Relaxed structures from a DFT study of Ni on Mg's site in MgF2 (P42/mnm)

They can include metastable forms and reference structures, such as a clean host or a free molecule. Learned potentials proposed many of the starting structures, and made any amorphous part.

A periodic cell (F52Mg25Ni, atomic moments summing to 2 μB), relaxed in r2SCAN:
78
Lattice="9.2388 0 -3.0447 0 4.6194 -9.1341 4.6194 9.2388 0" pbc="T T T"
Mg 6.925 6.935 -10.655
F 10.154 8.329 -10.655
F 8.335 10.145 -10.656
F 10.152 12.948 -10.654
F 8.322 5.537 -10.632
Mg 11.547 11.545 -10.648
Mg 4.62 4.619 -9.134
Mg 9.241 4.619 -9.128
F 1.413 6.033 -9.134
F 6.016 6.022 -9.133
F 10.641 6.02 -9.133
F 3.221 7.837 -9.134
F 7.84 7.841 -9.132
Mg 4.619 9.24 -9.133
Mg 9.243 9.235 -9.133
F 6.024 10.637 -9.135
F 10.638 10.638 -9.128
F 7.843 12.454 -9.134
F 12.46 12.457 -9.132
F 0.921 3.702 -7.587
F 5.531 3.71 -7.612
F 3.711 5.529 -7.611
F 8.33 5.53 -7.608
Mg 2.316 6.932 -7.605
Mg 6.931 6.929 -7.611
F 5.531 8.329 -7.612
F 10.153 8.328 -7.61
F 3.71 10.148 -7.61
F 8.333 10.145 -7.611
F 12.95 10.15 -7.614
Mg 6.937 11.542 -7.613
Mg 11.551 11.549 -7.609
F 3.225 3.217 -6.09
F 7.839 3.223 -6.088
Mg 4.621 4.62 -6.09
Mg 9.24 4.619 -6.089
F 6.02 6.019 -6.089
F 10.638 6.018 -6.092
F 3.225 7.84 -6.086
F 7.843 7.838 -6.089
Mg 4.623 9.238 -6.089
Mg 9.241 9.238 -6.088
F 6.023 10.635 -6.091
F 10.637 10.641 -6.089
Mg 2.313 2.308 -4.57
Mg 6.926 2.315 -4.566
F 0.913 3.708 -4.564
F 5.531 3.713 -4.567
F 10.153 3.709 -4.568
F 3.709 5.529 -4.568
F 8.332 5.529 -4.565
Mg 2.312 6.929 -4.567
Mg 6.932 6.928 -4.567
Mg 11.547 6.925 -4.573
F 5.534 8.328 -4.569
F 10.152 8.328 -4.568
F 8.332 10.147 -4.566
F 12.941 10.157 -4.591
F 1.404 1.4 -3.047
F 6.02 1.404 -3.044
F 3.224 3.22 -3.05
F 7.839 3.22 -3.043
Mg 4.62 4.622 -3.046
Mg 9.243 4.617 -3.045
F 6.022 6.017 -3.046
F 10.642 6.019 -3.043
F 3.222 7.837 -3.045
F 7.846 7.836 -3.045
F 12.45 7.824 -3.043
Mg 4.622 9.239 -3.049
Mg 9.244 9.238 -3.044
F 3.711 0.908 -1.524
Mg 2.316 2.313 -1.53
F 5.528 3.713 -1.523
F 3.709 5.528 -1.523
Mg 6.938 6.922 -1.523
F 5.542 8.321 -1.546
Ni 0.001 0 0

A periodic cell (F52Mg25Ni, charge +2), relaxed in r2SCAN:
78
Lattice="9.2388 0 -3.0447 0 4.6194 -9.1341 4.6194 9.2388 0" pbc="T T T"
F 8.386 5.466 -10.827
Mg 6.854 7.016 -10.68
F 10.186 8.304 -10.685
F 8.39 10.116 -10.65
F 10.168 12.95 -10.684
Mg 11.508 11.519 -10.592
F 6.081 5.994 -9.183
F 10.624 6 -9.177
F 3.171 7.795 -9.153
F 7.886 7.773 -9.181
F 6.025 10.646 -9.15
F 7.848 12.457 -9.152
F 12.471 12.483 -9.158
Mg 4.653 4.613 -9.146
Mg 9.24 4.62 -9.063
F 1.28 5.899 -9.127
Mg 9.288 9.183 -9.131
Mg 4.591 9.25 -9.147
F 10.647 10.623 -9.095
F 5.469 13.004 -7.783
F 3.707 5.539 -7.66
F 5.524 8.33 -7.658
Mg 7.022 11.472 -7.654
F 5.538 3.705 -7.603
F 8.316 5.511 -7.599
Mg 6.935 6.933 -7.614
Mg 2.364 6.955 -7.569
F 10.172 8.305 -7.599
F 8.374 10.103 -7.622
F 3.699 10.173 -7.64
F 12.97 10.176 -7.637
Mg 11.558 11.555 -7.591
F 3.164 3.266 -6.155
F 5.995 10.698 -6.158
Mg 9.232 4.613 -6.069
Mg 4.605 4.652 -6.114
F 6.016 6.034 -6.1
F 10.635 6.005 -6.125
F 7.855 7.835 -6.096
F 3.232 7.86 -6.076
Mg 9.264 9.217 -6.082
Mg 4.634 9.253 -6.128
F 7.873 3.168 -6.037
F 10.705 10.602 -6.041
Mg 2.31 2.312 -4.607
F 0.897 3.689 -4.559
F 10.17 3.694 -4.557
F 5.498 3.768 -4.574
F 3.697 5.563 -4.596
Mg 2.315 6.934 -4.578
Mg 6.935 6.936 -4.581
Mg 11.499 6.908 -4.631
F 5.553 8.356 -4.601
F 8.33 10.161 -4.591
Mg 6.847 2.395 -4.541
F 8.346 5.538 -4.538
F 10.165 8.331 -4.536
F 8.393 0.854 -4.401
F 3.223 3.245 -3.105
Mg 4.582 4.687 -3.066
Mg 4.628 9.244 -3.136
F 1.397 1.382 -3.032
F 6.016 1.415 -3.042
F 7.847 3.218 -3.045
Mg 9.277 4.617 -3.048
F 5.981 6.1 -3.014
F 10.697 6.073 -3.044
F 3.243 7.866 -3.02
F 7.787 7.877 -3.013
F 12.579 7.959 -3.047
Mg 9.216 9.256 -3.048
Mg 2.364 2.353 -1.606
F 3.698 0.918 -1.51
F 5.48 3.756 -1.547
F 3.683 5.567 -1.512
Mg 7.014 6.855 -1.515
F 5.471 8.392 -1.358
Ni 0.001 0.002 -0.002

A periodic cell (F52Mg25Ni, charge -2), relaxed in r2SCAN:
78
Lattice="9.2388 0 -3.0447 0 4.6194 -9.1341 4.6194 9.2388 0" pbc="T T T"
F 8.38 10.165 -10.686
Mg 6.907 6.987 -10.643
F 10.15 8.337 -10.641
Mg 11.695 11.662 -10.646
F 10.156 12.95 -10.614
F 8.304 5.791 -10.399
Mg 9.205 4.649 -9.189
F 6.176 10.476 -9.154
Mg 4.593 4.626 -9.129
F 1.475 6.072 -9.147
F 5.955 6.064 -9.107
F 10.639 6.055 -9.08
F 3.239 7.863 -9.15
F 7.762 7.967 -9.083
Mg 4.597 9.286 -9.1
Mg 9.25 9.267 -9.149
F 10.647 10.66 -9.135
F 7.89 12.409 -9.144
F 7.785 3.272 -8.931
Ni 4.484 12.865 -8.584
F 5.492 3.706 -7.599
F 3.724 5.53 -7.579
F 8.334 5.587 -7.584
Mg 2.264 6.883 -7.636
Mg 6.908 6.941 -7.618
Mg 11.545 6.936 -7.623
F 5.501 8.319 -7.578
F 10.139 8.345 -7.613
F 12.926 10.129 -7.601
F 8.363 10.168 -7.608
Mg 6.947 11.519 -7.624
Mg 11.51 11.519 -7.561
F 3.619 10.027 -7.541
F 1.285 3.857 -7.401
F 7.757 3.303 -6.088
Mg 4.62 4.606 -6.077
Mg 9.218 4.606 -6.121
F 6.024 6.006 -6.076
F 10.635 5.987 -6.129
F 3.219 7.802 -6.09
F 7.788 7.871 -6.101
Mg 4.599 9.217 -6.051
Mg 9.2 9.253 -6.097
F 6.037 10.601 -6.087
F 10.565 10.663 -6.068
F 3.312 3.139 -6.041
F 8.282 1.049 -4.773
F 10.027 8.256 -4.659
Mg 2.305 2.309 -4.57
F 0.908 3.714 -4.574
F 5.519 3.704 -4.553
F 10.149 3.726 -4.601
F 3.709 5.52 -4.562
F 8.367 5.555 -4.587
Mg 6.936 6.934 -4.558
Mg 11.499 6.907 -4.627
F 5.521 8.309 -4.563
Mg 6.941 2.314 -4.542
F 8.319 10.129 -4.54
F 12.079 8.094 -3.295
F 1.41 1.411 -3.088
Mg 9.277 4.615 -3.054
F 6.071 5.94 -3.077
F 3.19 7.823 -3.084
F 7.916 7.788 -3.069
F 5.993 1.433 -3.033
F 3.208 3.221 -3.037
F 7.791 3.311 -3.041
Mg 4.614 4.611 -3.041
F 10.683 6.005 -3.039
Mg 4.611 9.242 -2.957
Mg 9.3 9.201 -3.05
F 5.641 8.233 -1.75
F 3.73 0.893 -1.556
Mg 2.278 2.26 -1.511
F 5.48 3.717 -1.513
F 3.704 5.543 -1.543
Mg 6.951 6.911 -1.532

A periodic cell (F52Mg25Ni, charge -1, atomic moments summing to 1 μB), relaxed in r2SCAN:
78
Lattice="9.2388 0 -3.0447 0 4.6194 -9.1341 4.6194 9.2388 0" pbc="T T T"
F 8.358 10.141 -10.657
Mg 6.898 6.959 -10.626
F 10.142 8.326 -10.639
Mg 11.56 11.568 -10.648
F 10.156 12.962 -10.634
F 8.2 5.655 -10.307
Mg 4.596 4.63 -9.132
Mg 9.231 4.627 -9.116
F 10.656 6.022 -9.103
F 1.446 6.058 -9.137
F 5.915 6.086 -9.088
F 3.221 7.847 -9.134
F 7.77 7.939 -9.088
Mg 4.615 9.248 -9.133
Mg 9.234 9.248 -9.124
F 6.038 10.622 -9.146
F 10.638 10.637 -9.129
F 7.853 12.442 -9.143
F 12.461 12.436 -9.1
F 5.529 3.717 -7.621
F 3.693 5.513 -7.589
F 8.327 5.545 -7.558
Mg 2.292 6.915 -7.609
Mg 6.921 6.934 -7.61
F 5.514 8.338 -7.601
F 10.142 8.331 -7.61
F 12.942 10.145 -7.629
F 3.71 10.154 -7.609
F 8.338 10.175 -7.602
Mg 11.547 11.547 -7.602
Mg 6.913 11.565 -7.622
F 0.934 3.688 -7.483
F 3.245 3.203 -6.082
F 7.826 3.239 -6.092
Mg 4.629 4.609 -6.089
Mg 9.249 4.615 -6.085
F 6.021 6.01 -6.087
F 10.651 6.014 -6.084
F 3.212 7.843 -6.094
F 7.842 7.847 -6.091
Mg 4.615 9.242 -6.094
Mg 9.234 9.249 -6.089
F 6.036 10.619 -6.086
F 10.618 10.654 -6.097
F 12.928 10.169 -4.696
Mg 2.316 2.31 -4.576
Mg 6.95 2.293 -4.556
F 5.525 3.683 -4.576
F 10.153 3.703 -4.569
F 3.721 5.526 -4.568
F 8.349 5.52 -4.578
Mg 2.312 6.929 -4.567
Mg 6.942 6.923 -4.569
Mg 11.571 6.942 -4.569
F 5.536 8.312 -4.62
F 10.171 8.345 -4.59
F 8.334 10.141 -4.558
F 0.921 3.712 -4.55
F 1.401 1.422 -3.078
Mg 4.628 4.61 -3.053
F 6.092 5.919 -3.09
F 3.207 7.835 -3.075
F 7.949 7.771 -3.09
Mg 4.632 9.231 -3.062
F 6.01 1.415 -3.035
F 3.224 3.221 -3.049
F 7.825 3.235 -3.032
Mg 9.248 4.609 -3.045
F 10.642 6.01 -3.044
F 12.416 7.799 -3.041
Mg 9.267 9.228 -3.047
F 5.664 8.204 -1.871
Mg 6.965 6.898 -1.552
F 3.707 0.896 -1.545
Mg 2.303 2.29 -1.53
F 5.505 3.716 -1.521
F 3.721 5.532 -1.539
Ni 0.002 0 0

A periodic cell (F52Mg25Ni, charge +1, atomic moments summing to 1 μB), relaxed in r2SCAN:
78
Lattice="9.2388 0 -3.0447 0 4.6194 -9.1341 4.6194 9.2388 0" pbc="T T T"
F 8.367 5.5 -10.743
Mg 6.905 6.965 -10.678
F 10.168 8.318 -10.681
F 8.366 10.148 -10.66
F 10.174 12.958 -10.678
Mg 11.54 11.542 -10.61
F 6.051 6.008 -9.164
F 10.632 6.02 -9.152
F 7.863 7.809 -9.164
Mg 4.639 4.617 -9.144
Mg 9.254 4.612 -9.112
F 1.284 5.907 -9.147
F 3.167 7.791 -9.148
Mg 4.604 9.228 -9.143
Mg 9.257 9.219 -9.136
F 6.017 10.637 -9.147
F 10.645 10.633 -9.119
F 7.847 12.46 -9.148
F 12.469 12.472 -9.142
F 0.907 3.725 -7.656
F 5.536 3.717 -7.616
F 3.696 5.531 -7.64
F 8.331 5.524 -7.622
Mg 2.332 6.94 -7.579
Mg 6.936 6.931 -7.619
F 5.518 8.32 -7.635
F 10.16 8.321 -7.611
F 8.342 10.131 -7.623
F 3.708 10.163 -7.633
F 12.954 10.165 -7.629
Mg 6.962 11.523 -7.637
Mg 11.549 11.557 -7.601
F 3.207 3.235 -6.121
F 7.854 3.208 -6.075
Mg 4.618 4.631 -6.103
Mg 9.237 4.62 -6.09
F 6.02 6.027 -6.098
F 10.641 6.015 -6.109
F 7.847 7.84 -6.096
F 3.226 7.853 -6.086
Mg 4.632 9.246 -6.105
Mg 9.25 9.236 -6.091
F 10.662 10.631 -6.075
F 6.014 10.659 -6.12
Mg 2.319 2.31 -4.594
Mg 6.906 2.344 -4.558
F 0.915 3.702 -4.567
F 5.524 3.736 -4.571
F 10.161 3.704 -4.561
F 3.707 5.545 -4.583
F 8.351 5.547 -4.56
Mg 2.314 6.934 -4.575
Mg 6.933 6.936 -4.575
Mg 11.536 6.928 -4.616
F 5.536 8.341 -4.573
F 10.171 8.337 -4.554
F 8.333 10.152 -4.578
F 8.343 0.905 -4.539
F 1.399 1.396 -3.054
F 3.223 3.234 -3.075
Mg 4.611 4.648 -3.058
Mg 9.263 4.639 -3.051
Mg 4.614 9.256 -3.084
F 6.02 1.408 -3.046
F 7.849 3.231 -3.047
F 6.006 6.056 -3.031
F 10.701 6.076 -3.047
F 3.234 7.85 -3.043
F 7.817 7.859 -3.031
F 12.584 7.959 -3.049
Mg 9.229 9.25 -3.05
Mg 2.327 2.324 -1.584
F 3.693 0.909 -1.515
F 5.502 3.72 -1.534
F 3.699 5.549 -1.514
Mg 6.962 6.903 -1.516
F 5.5 8.367 -1.454
Ni 0.005 0.004 -0.009

A periodic cell (F52Mg25Ni, charge +1, atomic moments summing to 2.9 μB), relaxed in r2SCAN:
78
Lattice="9.2388 0 -3.0447 0 4.6194 -9.1341 4.6194 9.2388 0" pbc="T T T"
F 8.353 5.507 -10.711
Mg 6.899 6.961 -10.662
F 10.162 8.31 -10.67
F 10.164 12.95 -10.669
F 8.355 10.135 -10.648
Mg 11.527 11.528 -10.62
F 10.634 6.01 -9.151
Ni 0.002 4.619 -9.133
Mg 4.637 4.613 -9.135
Mg 9.241 4.617 -9.097
F 1.345 5.961 -9.137
F 6.043 6.007 -9.15
F 3.196 7.816 -9.138
F 7.857 7.81 -9.15
Mg 4.612 9.235 -9.136
Mg 9.256 9.211 -9.128
F 6.015 10.646 -9.137
F 10.641 10.627 -9.114
F 7.837 12.462 -9.139
F 12.465 12.466 -9.144
F 0.893 3.729 -7.668
F 5.531 3.705 -7.606
F 3.699 5.528 -7.632
F 8.325 5.519 -7.605
Mg 2.339 6.946 -7.583
Mg 6.932 6.929 -7.608
F 5.525 8.326 -7.625
F 10.157 8.315 -7.603
F 8.345 10.128 -7.614
F 3.708 10.162 -7.625
F 12.958 10.159 -7.617
Mg 6.968 11.516 -7.624
Mg 11.551 11.549 -7.599
F 3.197 3.236 -6.111
F 7.854 3.195 -6.066
Mg 4.613 4.629 -6.095
Mg 9.234 4.612 -6.077
F 6.017 6.022 -6.091
F 10.637 6.007 -6.101
F 7.846 7.835 -6.087
F 3.225 7.851 -6.078
Mg 4.628 9.245 -6.1
Mg 9.249 9.229 -6.083
F 10.665 10.621 -6.067
F 6.009 10.663 -6.112
Mg 2.312 2.308 -4.579
Mg 6.895 2.341 -4.554
F 0.905 3.698 -4.561
F 5.518 3.729 -4.564
F 10.156 3.696 -4.553
F 3.705 5.543 -4.575
F 8.338 5.531 -4.553
Mg 2.312 6.929 -4.567
Mg 6.931 6.928 -4.57
Mg 11.523 6.912 -4.595
F 5.539 8.338 -4.573
F 8.332 10.152 -4.572
F 8.351 0.889 -4.51
F 10.164 8.33 -4.546
F 3.222 3.231 -3.064
Mg 4.607 4.647 -3.05
Mg 4.622 9.24 -3.082
F 1.398 1.392 -3.034
F 6.026 1.396 -3.038
F 7.848 3.211 -3.041
Mg 9.252 4.623 -3.042
F 6.006 6.048 -3.028
F 10.667 6.042 -3.04
F 3.229 7.847 -3.027
F 7.821 7.85 -3.029
F 12.517 7.896 -3.042
Mg 9.226 9.244 -3.043
Mg 2.336 2.33 -1.558
F 3.699 0.908 -1.509
F 5.509 3.723 -1.53
F 3.701 5.547 -1.508
Mg 6.964 6.897 -1.516
F 5.51 8.351 -1.467

A periodic cell (F52Mg25Ni, charge +2), relaxed in HSE06:
78
Lattice="9.2388 0 -3.0447 0 4.6194 -9.1341 4.6194 9.2388 0" pbc="T T T"
F 8.401 5.46 -10.861
Mg 6.843 7.024 -10.679
F 10.185 8.296 -10.685
F 8.393 10.108 -10.651
F 10.171 12.95 -10.682
Mg 11.503 11.512 -10.587
F 6.074 6.001 -9.184
F 10.623 5.997 -9.181
F 3.17 7.796 -9.153
F 7.879 7.774 -9.182
F 6.03 10.647 -9.15
F 7.854 12.449 -9.153
F 12.474 12.485 -9.163
Mg 4.652 4.616 -9.148
Mg 9.241 4.621 -9.055
F 1.26 5.877 -9.141
Mg 9.287 9.175 -9.131
Mg 4.59 9.253 -9.145
F 10.648 10.618 -9.093
F 5.464 13.019 -7.82
F 3.7 5.538 -7.661
F 5.521 8.332 -7.657
Mg 7.033 11.463 -7.653
F 5.537 3.71 -7.607
F 8.318 5.511 -7.599
Mg 6.933 6.934 -7.615
Mg 2.372 6.962 -7.565
F 10.173 8.302 -7.599
F 8.378 10.096 -7.622
F 3.701 10.177 -7.639
F 12.97 10.176 -7.634
Mg 11.554 11.555 -7.589
F 3.168 3.258 -6.155
F 6.004 10.695 -6.157
Mg 9.229 4.609 -6.067
Mg 4.601 4.652 -6.116
F 6.014 6.035 -6.101
F 10.634 6.005 -6.123
F 7.855 7.833 -6.094
F 3.233 7.862 -6.073
Mg 9.267 9.216 -6.079
Mg 4.638 9.258 -6.128
F 7.864 3.172 -6.038
F 10.699 10.609 -6.04
Mg 2.314 2.312 -4.608
F 0.898 3.69 -4.56
F 10.168 3.691 -4.557
F 5.492 3.773 -4.573
F 3.695 5.565 -4.596
Mg 2.315 6.934 -4.576
Mg 6.936 6.934 -4.58
Mg 11.495 6.904 -4.631
F 5.551 8.356 -4.596
F 8.33 10.158 -4.588
Mg 6.835 2.404 -4.542
F 8.347 5.535 -4.538
F 10.168 8.329 -4.534
F 8.401 0.845 -4.372
F 3.22 3.249 -3.104
Mg 4.582 4.693 -3.065
Mg 4.628 9.245 -3.14
F 1.394 1.381 -3.03
F 6.013 1.42 -3.042
F 7.839 3.22 -3.045
Mg 9.279 4.614 -3.049
F 5.989 6.095 -3.013
F 10.698 6.071 -3.042
F 3.245 7.869 -3.014
F 7.794 7.867 -3.011
F 12.606 7.987 -3.048
Mg 9.216 9.251 -3.047
Mg 2.367 2.357 -1.609
F 3.696 0.918 -1.513
F 5.474 3.76 -1.545
F 3.682 5.571 -1.51
Mg 7.025 6.844 -1.516
F 5.464 8.405 -1.329
Ni 0.003 0.005 -0.006

A periodic cell (F52Mg25Ni, charge +1, net moment 3 μB), relaxed in HSE06:
78
Lattice="9.2388 0 -3.0447 0 4.6194 -9.1341 4.6194 9.2388 0" pbc="T T T"
F 8.366 5.493 -10.733
Mg 6.9 6.959 -10.66
F 10.161 8.309 -10.667
F 10.164 12.949 -10.666
F 8.351 10.134 -10.649
Mg 11.527 11.527 -10.624
F 6.045 6.007 -9.151
F 10.634 6.01 -9.154
F 7.857 7.808 -9.15
Mg 4.635 4.615 -9.136
Mg 9.241 4.617 -9.087
F 1.328 5.943 -9.136
F 3.195 7.815 -9.138
Mg 4.61 9.236 -9.137
Mg 9.256 9.213 -9.128
F 10.644 10.629 -9.116
F 6.015 10.652 -9.138
F 7.833 12.461 -9.139
F 12.464 12.467 -9.148
F 0.877 3.743 -7.69
F 5.531 3.707 -7.608
F 3.699 5.528 -7.63
F 8.325 5.52 -7.603
Mg 2.339 6.945 -7.587
Mg 6.93 6.93 -7.608
F 5.525 8.329 -7.627
F 10.158 8.316 -7.604
F 8.345 10.13 -7.614
F 3.709 10.163 -7.625
F 12.957 10.158 -7.618
Mg 6.967 11.517 -7.622
Mg 11.551 11.55 -7.599
F 3.195 3.236 -6.112
F 7.853 3.194 -6.065
Mg 4.614 4.629 -6.095
Mg 9.235 4.612 -6.076
F 6.017 6.023 -6.091
F 10.639 6.01 -6.098
F 3.224 7.848 -6.08
F 7.846 7.835 -6.087
Mg 4.628 9.245 -6.102
Mg 9.249 9.229 -6.083
F 10.667 10.621 -6.067
F 6.01 10.664 -6.113
Mg 2.312 2.307 -4.579
Mg 6.896 2.34 -4.556
F 0.906 3.699 -4.559
F 5.518 3.727 -4.564
F 10.154 3.695 -4.553
F 3.705 5.542 -4.574
F 8.338 5.528 -4.551
Mg 2.312 6.929 -4.567
Mg 6.932 6.928 -4.57
Mg 11.524 6.912 -4.591
F 5.538 8.338 -4.575
F 8.332 10.151 -4.57
F 8.365 0.875 -4.489
F 10.164 8.33 -4.548
F 3.219 3.228 -3.062
Mg 4.622 9.24 -3.09
F 1.399 1.391 -3.031
F 6.03 1.396 -3.039
F 7.848 3.206 -3.041
Mg 4.607 4.645 -3.05
Mg 9.253 4.621 -3.041
F 6.006 6.049 -3.028
F 10.668 6.043 -3.04
F 3.229 7.848 -3.024
F 7.818 7.851 -3.028
F 12.535 7.914 -3.041
Mg 9.228 9.242 -3.042
Mg 2.336 2.33 -1.554
F 3.699 0.908 -1.512
F 5.512 3.723 -1.529
F 3.702 5.548 -1.511
Mg 6.963 6.898 -1.518
F 5.497 8.364 -1.446
Ni 0.002 0 -0.001

A periodic cell (F52Mg25Ni, net moment 2 μB), relaxed in HSE06:
78
Lattice="9.2388 0 -3.0447 0 4.6194 -9.1341 4.6194 9.2388 0" pbc="T T T"
Mg 6.925 6.935 -10.655
F 10.154 8.329 -10.655
F 8.335 10.145 -10.656
F 10.152 12.948 -10.654
F 8.322 5.537 -10.632
Mg 11.547 11.545 -10.648
Mg 4.62 4.619 -9.134
Mg 9.241 4.619 -9.128
F 1.413 6.033 -9.134
F 6.016 6.022 -9.133
F 10.641 6.02 -9.133
F 3.221 7.837 -9.134
F 7.84 7.841 -9.132
Mg 4.619 9.24 -9.133
Mg 9.243 9.235 -9.133
F 6.024 10.637 -9.135
F 10.638 10.638 -9.128
F 7.843 12.454 -9.134
F 12.46 12.457 -9.132
F 0.921 3.702 -7.587
F 5.531 3.71 -7.612
F 3.711 5.529 -7.611
F 8.33 5.53 -7.608
Mg 2.316 6.932 -7.605
Mg 6.931 6.929 -7.611
F 5.531 8.329 -7.612
F 10.153 8.328 -7.61
F 3.71 10.148 -7.61
F 8.333 10.145 -7.611
F 12.95 10.15 -7.614
Mg 6.937 11.542 -7.613
Mg 11.551 11.549 -7.609
F 3.225 3.217 -6.09
F 7.839 3.223 -6.088
Mg 4.621 4.62 -6.09
Mg 9.24 4.619 -6.089
F 6.02 6.019 -6.089
F 10.638 6.018 -6.092
F 3.225 7.84 -6.086
F 7.843 7.838 -6.089
Mg 4.623 9.238 -6.089
Mg 9.241 9.238 -6.088
F 6.023 10.635 -6.091
F 10.637 10.641 -6.089
Mg 2.313 2.308 -4.57
Mg 6.926 2.315 -4.566
F 0.913 3.708 -4.564
F 5.531 3.713 -4.567
F 10.153 3.709 -4.568
F 3.709 5.529 -4.568
F 8.332 5.529 -4.565
Mg 2.312 6.929 -4.567
Mg 6.932 6.928 -4.567
Mg 11.547 6.925 -4.573
F 5.534 8.328 -4.569
F 10.152 8.328 -4.568
F 8.332 10.147 -4.566
F 12.941 10.157 -4.591
F 1.404 1.4 -3.047
F 6.02 1.404 -3.044
F 3.224 3.22 -3.05
F 7.839 3.22 -3.043
Mg 4.62 4.622 -3.046
Mg 9.243 4.617 -3.045
F 6.022 6.017 -3.046
F 10.642 6.019 -3.043
F 3.222 7.837 -3.045
F 7.846 7.836 -3.045
F 12.45 7.824 -3.043
Mg 4.622 9.239 -3.049
Mg 9.244 9.238 -3.044
F 3.711 0.908 -1.524
Mg 2.316 2.313 -1.53
F 5.528 3.713 -1.523
F 3.709 5.528 -1.523
Mg 6.938 6.922 -1.523
F 5.542 8.321 -1.546
Ni 0.001 0 0

A periodic cell (F52Mg25Ni, charge -1, net moment 1 μB), relaxed in HSE06:
78
Lattice="9.2388 0 -3.0447 0 4.6194 -9.1341 4.6194 9.2388 0" pbc="T T T"
F 8.354 10.143 -10.656
Mg 11.563 11.567 -10.655
Mg 6.904 6.953 -10.632
F 10.144 8.329 -10.637
F 10.153 12.959 -10.631
F 8.204 5.65 -10.326
Ni 0.002 4.619 -9.134
Mg 4.595 4.632 -9.131
Mg 9.232 4.625 -9.132
F 10.659 6.024 -9.103
F 1.454 6.064 -9.137
F 5.916 6.088 -9.093
F 3.23 7.855 -9.134
F 7.768 7.938 -9.092
Mg 9.233 9.245 -9.125
Mg 4.618 9.255 -9.134
F 6.039 10.625 -9.142
F 10.637 10.639 -9.135
F 7.853 12.444 -9.141
F 12.457 12.433 -9.101
F 5.53 3.716 -7.621
F 3.698 5.516 -7.588
F 8.331 5.539 -7.564
Mg 2.291 6.913 -7.614
Mg 6.925 6.93 -7.614
F 5.517 8.338 -7.603
F 10.139 8.331 -7.61
F 3.709 10.148 -7.608
F 12.947 10.139 -7.627
F 8.338 10.173 -7.603
Mg 11.549 11.543 -7.604
Mg 6.914 11.568 -7.619
F 0.941 3.682 -7.481
F 3.25 3.201 -6.078
F 7.822 3.24 -6.094
Mg 4.63 4.611 -6.089
Mg 9.246 4.615 -6.083
F 6.025 6.014 -6.088
F 10.651 6.016 -6.08
F 3.212 7.842 -6.098
F 7.838 7.843 -6.091
Mg 4.617 9.242 -6.095
Mg 9.233 9.247 -6.089
F 6.041 10.618 -6.084
F 10.613 10.657 -6.1
F 12.922 10.175 -4.697
Mg 2.314 2.315 -4.575
Mg 6.949 2.29 -4.559
F 0.916 3.719 -4.552
F 5.525 3.684 -4.575
F 10.154 3.709 -4.57
F 3.724 5.527 -4.568
F 8.346 5.519 -4.575
Mg 2.312 6.929 -4.567
Mg 6.938 6.927 -4.564
Mg 11.572 6.944 -4.564
F 5.532 8.319 -4.615
F 10.165 8.341 -4.59
F 8.333 10.142 -4.557
F 1.405 1.425 -3.077
Mg 4.63 4.612 -3.054
F 6.094 5.92 -3.086
F 3.204 7.833 -3.075
F 7.947 7.769 -3.086
F 6.01 1.413 -3.037
F 3.226 3.219 -3.043
F 7.824 3.232 -3.036
Mg 9.245 4.602 -3.044
F 10.633 6.003 -3.044
F 12.409 7.793 -3.041
Mg 4.63 9.232 -3.046
Mg 9.268 9.225 -3.047
F 5.659 8.208 -1.852
F 3.71 0.899 -1.546
Mg 2.3 2.291 -1.523
F 5.509 3.715 -1.522
F 3.719 5.529 -1.541
Mg 6.959 6.905 -1.546

A periodic cell (F52Mg25Ni, charge -2), relaxed in HSE06:
78
Lattice="9.2388 0 -3.0447 0 4.6194 -9.1341 4.6194 9.2388 0" pbc="T T T"
F 8.378 10.165 -10.687
Mg 11.693 11.658 -10.65
Mg 6.911 6.986 -10.638
F 10.148 8.339 -10.643
F 10.159 12.953 -10.618
F 8.299 5.796 -10.385
Mg 9.2 4.656 -9.19
Mg 9.251 9.268 -9.15
F 6.158 10.491 -9.152
Mg 4.595 4.625 -9.131
F 1.477 6.077 -9.147
F 5.946 6.069 -9.105
F 10.641 6.053 -9.083
F 3.239 7.858 -9.148
F 7.756 7.981 -9.081
Mg 4.597 9.277 -9.109
F 10.649 10.661 -9.135
F 7.886 12.413 -9.147
F 7.787 3.27 -8.942
Ni 4.473 12.855 -8.563
F 5.491 3.704 -7.601
F 3.72 5.525 -7.581
F 8.334 5.585 -7.577
Mg 2.262 6.885 -7.634
Mg 6.911 6.94 -7.623
Mg 11.545 6.936 -7.629
F 5.502 8.323 -7.582
F 10.139 8.349 -7.613
F 12.93 10.126 -7.601
F 8.367 10.17 -7.607
Mg 6.951 11.52 -7.626
Mg 11.514 11.521 -7.565
F 3.632 10.033 -7.55
F 1.269 3.847 -7.408
F 7.758 3.299 -6.089
Mg 4.622 4.604 -6.079
Mg 9.217 4.605 -6.118
F 6.024 6.011 -6.077
F 10.636 5.987 -6.131
F 3.223 7.803 -6.092
F 7.785 7.87 -6.104
Mg 4.602 9.219 -6.053
Mg 9.2 9.252 -6.095
F 6.037 10.609 -6.09
F 10.57 10.664 -6.069
F 3.308 3.137 -6.039
F 8.283 1.046 -4.769
F 10.031 8.262 -4.656
Mg 2.303 2.31 -4.564
F 0.905 3.716 -4.577
F 10.147 3.724 -4.599
F 3.713 5.517 -4.561
F 8.365 5.556 -4.587
Mg 6.936 6.937 -4.557
Mg 11.494 6.903 -4.626
F 5.519 8.311 -4.566
Mg 6.945 2.314 -4.539
F 5.517 3.705 -4.55
F 8.32 10.133 -4.54
F 12.105 8.072 -3.291
F 1.408 1.411 -3.085
Mg 9.275 4.615 -3.056
F 6.072 5.941 -3.079
F 3.186 7.818 -3.087
F 7.918 7.786 -3.068
Mg 9.296 9.203 -3.05
F 5.999 1.429 -3.032
F 3.21 3.224 -3.038
F 7.794 3.306 -3.038
Mg 4.614 4.612 -3.033
F 10.681 6 -3.04
Mg 4.61 9.238 -2.952
F 5.641 8.229 -1.749
F 3.729 0.89 -1.553
Mg 2.279 2.263 -1.513
F 5.486 3.713 -1.515
F 3.708 5.552 -1.538
Mg 6.948 6.911 -1.534
